Relaxed structures: SiO2

In SiO2, every Si atom was replaced by C, Ge or Sn. Each began in the structure of SiO2, and the atoms and the lattice relaxed within its symmetry.

SiO2 (P41212), relaxed in MS2 (GPAW):
{"group": "P4_12_12", "cell": {"a": 4.983, "c": 6.935}, "sites": [["O", "8b", 0.1151, 0.2369, 0.815], ["Si", "4a", 0.1959, 0.8041, 0.25]]}

CO2 (P41212), relaxed in WC (GPAW):
{"group": "P4_12_12", "cell": {"a": 4.026, "c": 5.582}, "sites": [["C", "4a", 0.187, 0.813, 0.25], ["O", "8b", 0.1584, 0.2277, 0.7899]]}

GeO2 (P41212), relaxed in MS2 (GPAW):
{"group": "P4_12_12", "cell": {"a": 4.948, "c": 7.185}, "sites": [["Ge", "4a", 0.1725, 0.8275, 0.25], ["O", "8b", 0.1772, 0.2243, 0.7886]]}
